Relaxed structures: BaBi

In BaBi, every Bi atom was replaced by As, Sn, Sb or Pb. Each began in the structure of BaBi, and the atoms and the lattice relaxed within its symmetry.

BaBi (P63/mmc), unstable to distortion according to a learned potential, relaxed in PBEsol (VASP):
{"group": "P6_3/mmc", "cell": {"a": 5.449, "c": 6.767}, "sites": [["Ba", "2c", "1/3", "2/3", 0.25], ["Bi", "2a", 0, 0, 0]]}

BaBi (P63/mmc), unstable to distortion according to a learned potential, relaxed in optPBE-vdW (VASP):
{"group": "P6_3/mmc", "cell": {"a": 5.519, "c": 6.971}, "sites": [["Ba", "2c", "1/3", "2/3", 0.25], ["Bi", "2a", 0, 0, 0]]}

BaBi (P63/mmc), unstable to distortion according to a learned potential, relaxed in revPBE0 (VASP):
{"group": "P6_3/mmc", "cell": {"a": 5.561, "c": 6.865}, "sites": [["Ba", "2c", "1/3", "2/3", 0.25], ["Bi", "2a", 0, 0, 0]]}

BaBi (P63/mmc), unstable to distortion according to a learned potential, relaxed in vdW-DF-C09 (SIESTA):
{"group": "P6_3/mmc", "cell": {"a": 5.4, "c": 6.888}, "sites": [["Ba", "2c", "1/3", "2/3", 0.25], ["Bi", "2a", 0, 0, 0]]}

BaAs (P63/mmc), unstable to distortion according to a learned potential, relaxed in PBEsol (VASP):
{"group": "P6_3/mmc", "cell": {"a": 5.121, "c": 5.982}, "sites": [["As", "2a", 0, 0, 0], ["Ba", "2c", "1/3", "2/3", 0.25]]}

BaAs (P63/mmc), unstable to distortion according to a learned potential, relaxed in optPBE-vdW (VASP):
{"group": "P6_3/mmc", "cell": {"a": 5.178, "c": 6.244}, "sites": [["As", "2a", 0, 0, 0], ["Ba", "2c", "1/3", "2/3", 0.25]]}

BaAs (P63/mmc), unstable to distortion according to a learned potential, relaxed in vdW-DF-C09 (SIESTA):
{"group": "P6_3/mmc", "cell": {"a": 5.089, "c": 6.173}, "sites": [["As", "2a", 0, 0, 0], ["Ba", "2c", "1/3", "2/3", 0.25]]}

BaSn (P63/mmc), relaxed in r2SCAN (VASP):
{"group": "P6_3/mmc", "cell": {"a": 5.727, "c": 6.145}, "sites": [["Ba", "2c", "1/3", "2/3", 0.25], ["Sn", "2a", 0, 0, 0]]}

BaSn (P63/mmc), relaxed in PBEsol (VASP):
{"group": "P6_3/mmc", "cell": {"a": 5.632, "c": 6.059}, "sites": [["Ba", "2c", "1/3", "2/3", 0.25], ["Sn", "2a", 0, 0, 0]]}

BaSn (P63/mmc), relaxed in optPBE-vdW (VASP):
{"group": "P6_3/mmc", "cell": {"a": 5.711, "c": 6.244}, "sites": [["Ba", "2c", "1/3", "2/3", 0.25], ["Sn", "2a", 0, 0, 0]]}

BaSn (P63/mmc), relaxed in vdW-DF-C09 (SIESTA):
{"group": "P6_3/mmc", "cell": {"a": 5.594, "c": 6.136}, "sites": [["Ba", "2c", "1/3", "2/3", 0.25], ["Sn", "2a", 0, 0, 0]]}

BaSb (P63/mmc), unstable to distortion according to a learned potential, relaxed in r2SCAN (VASP):
{"group": "P6_3/mmc", "cell": {"a": 5.47, "c": 6.623}, "sites": [["Ba", "2c", "1/3", "2/3", 0.25], ["Sb", "2a", 0, 0, 0]]}

BaSb (P63/mmc), unstable to distortion according to a learned potential, relaxed in PBEsol (VASP):
{"group": "P6_3/mmc", "cell": {"a": 5.392, "c": 6.503}, "sites": [["Ba", "2c", "1/3", "2/3", 0.25], ["Sb", "2a", 0, 0, 0]]}

BaSb (P63/mmc), unstable to distortion according to a learned potential, relaxed in optPBE-vdW (VASP):
{"group": "P6_3/mmc", "cell": {"a": 5.457, "c": 6.725}, "sites": [["Ba", "2c", "1/3", "2/3", 0.25], ["Sb", "2a", 0, 0, 0]]}

BaSb (P63/mmc), unstable to distortion according to a learned potential, relaxed in revPBE0 (VASP):
{"group": "P6_3/mmc", "cell": {"a": 5.493, "c": 6.606}, "sites": [["Ba", "2c", "1/3", "2/3", 0.25], ["Sb", "2a", 0, 0, 0]]}

BaSb (P63/mmc), unstable to distortion according to a learned potential, relaxed in vdW-DF-C09 (SIESTA):
{"group": "P6_3/mmc", "cell": {"a": 5.352, "c": 6.653}, "sites": [["Ba", "2c", "1/3", "2/3", 0.25], ["Sb", "2a", 0, 0, 0]]}

BaPb (P63/mmc), unstable to distortion according to a learned potential, relaxed in r2SCAN (VASP):
{"group": "P6_3/mmc", "cell": {"a": 5.749, "c": 6.4}, "sites": [["Ba", "2c", "1/3", "2/3", 0.25], ["Pb", "2a", 0, 0, 0]]}

BaPb (P63/mmc), unstable to distortion according to a learned potential, relaxed in PBEsol (VASP):
{"group": "P6_3/mmc", "cell": {"a": 5.664, "c": 6.31}, "sites": [["Ba", "2c", "1/3", "2/3", 0.25], ["Pb", "2a", 0, 0, 0]]}

BaPb (P63/mmc), unstable to distortion according to a learned potential, relaxed in optPBE-vdW (VASP):
{"group": "P6_3/mmc", "cell": {"a": 5.744, "c": 6.493}, "sites": [["Ba", "2c", "1/3", "2/3", 0.25], ["Pb", "2a", 0, 0, 0]]}

BaPb (P63/mmc), unstable to distortion according to a learned potential, relaxed in vdW-DF-C09 (SIESTA):
{"group": "P6_3/mmc", "cell": {"a": 5.592, "c": 6.376}, "sites": [["Ba", "2c", "1/3", "2/3", 0.25], ["Pb", "2a", 0, 0, 0]]}

BaSn (P63/mmc), held on the lattice of BaBi, relaxed in r2SCAN (VASP):
{"group": "P6_3/mmc", "cell": {"a": 5.553, "c": 6.771}, "sites": [["Ba", "2c", "1/3", "2/3", 0.25], ["Sn", "2a", 0, 0, 0]]}

BaSn (P63/mmc), held on the lattice of BaBi, relaxed in PBEsol (VASP):
{"group": "P6_3/mmc", "cell": {"a": 5.484, "c": 6.64}, "sites": [["Ba", "2c", "1/3", "2/3", 0.25], ["Sn", "2a", 0, 0, 0]]}

BaSn (P63/mmc), held on the lattice of BaBi, relaxed in optPBE-vdW (VASP):
{"group": "P6_3/mmc", "cell": {"a": 5.556, "c": 6.832}, "sites": [["Ba", "2c", "1/3", "2/3", 0.25], ["Sn", "2a", 0, 0, 0]]}

BaSn (P63/mmc), held on the lattice of BaBi, relaxed in vdW-DF-C09 (SIESTA):
{"group": "P6_3/mmc", "cell": {"a": 5.452, "c": 6.724}, "sites": [["Ba", "2c", "1/3", "2/3", 0.25], ["Sn", "2a", 0, 0, 0]]}
